Relaxed structures: Sc2Cu2Zn

Films of Sc2Cu2Zn with (100) faces were cut to different thicknesses. Each has the bulk's composition, and bare surfaces. Indices refer to the conventional cell of the ordered crystal (P4/mbm). The in-plane lattice was held at the bulk's, and all atoms relaxed.

Sc2Cu2Zn (P4/mbm), relaxed in PBEsol (VASP):
{"group": "P4/mbm", "cell": {"a": 6.967, "c": 3.388}, "sites": [["Cu", "4h", 0.1251, 0.3749, 0.5], ["Sc", "4g", 0.1736, 0.6736, 0], ["Zn", "2b", 0, 0, 0.5]]}

The (100) surface of Sc2Cu2Zn (P4/mbm), 3.5 Å film, relaxed in r2SCAN (VASP):
5
Lattice="7.0245 0 0 0 3.4207 0 0 0 15.4199" pbc="T T F"
Sc 5.786 0 6.723
Cu 1.045 1.71 6.777
Zn 3.512 1.71 7.71
Cu 5.98 1.71 8.643
Sc 1.238 0 8.696

The (100) surface of Sc2Cu2Zn (P4/mbm), 3.5 Å film, relaxed in PBEsol (VASP):
5
Lattice="6.967 0 0 0 3.3883 0 0 0 15.4199" pbc="T T F"
Sc 5.736 0 6.731
Cu 1.026 1.694 6.782
Zn 3.484 1.694 7.71
Cu 5.941 1.694 8.638
Sc 1.231 0 8.689

The (100) surface of Sc2Cu2Zn (P4/mbm), 7.0 Å film, relaxed in r2SCAN (VASP):
10
Lattice="7.0245 0 0 0 3.4207 0 0 0 18.9081" pbc="T T F"
Sc 5.608 0 6.619
Cu 1.017 1.71 6.803
Zn 3.488 1.71 7.853
Cu 6.179 1.71 8.473
Sc 1.268 0 8.89
Sc 4.781 0 10.019
Cu 2.667 1.71 10.436
Zn 7.001 1.71 11.055
Cu 4.529 1.71 12.105
Sc 2.096 0 12.289

The (100) surface of Sc2Cu2Zn (P4/mbm), 7.0 Å film, relaxed in PBEsol (VASP):
10
Lattice="6.967 0 0 0 3.3883 0 0 0 18.9081" pbc="T T F"
Sc 5.596 0 6.641
Cu 1.007 1.694 6.818
Zn 3.457 1.694 7.871
Cu 6.115 1.694 8.492
Sc 1.242 0 8.886
Sc 4.725 0 10.023
Cu 2.632 1.694 10.416
Zn 6.941 1.694 11.037
Cu 4.49 1.694 12.09
Sc 2.113 0 12.267

The (100) surface of Sc2Cu2Zn (P4/mbm), 10.5 Å film, relaxed in r2SCAN (VASP):
15
Lattice="7.0245 0 0 0 3.4207 0 0 0 22.3963" pbc="T T F"
Sc 5.509 0 6.647
Cu 0.977 1.71 6.826
Zn 3.394 1.71 7.847
Cu 6.114 1.71 8.45
Sc 1.151 0 8.93
Sc 4.768 0 10.012
Cu 2.62 1.71 10.332
Zn 0 1.71 11.198
Cu 4.404 1.71 12.064
Sc 2.256 0 12.385
Sc 5.873 0 13.466
Cu 0.911 1.71 13.947
Zn 3.631 1.71 14.549
Cu 6.048 1.71 15.57
Sc 1.516 0 15.749

The (100) surface of Sc2Cu2Zn (P4/mbm), 10.5 Å film, relaxed in PBEsol (VASP):
15
Lattice="6.967 0 0 0 3.3883 0 0 0 22.3963" pbc="T T F"
Sc 5.494 0 6.672
Cu 0.986 1.694 6.853
Zn 3.383 1.694 7.885
Cu 6.064 1.694 8.476
Sc 1.141 0 8.938
Sc 4.722 0 10.016
Cu 2.589 1.694 10.343
Zn 0 1.694 11.198
Cu 4.378 1.694 12.054
Sc 2.245 0 12.38
Sc 5.826 0 13.459
Cu 0.903 1.694 13.92
Zn 3.584 1.694 14.511
Cu 5.981 1.694 15.544
Sc 1.473 0 15.724
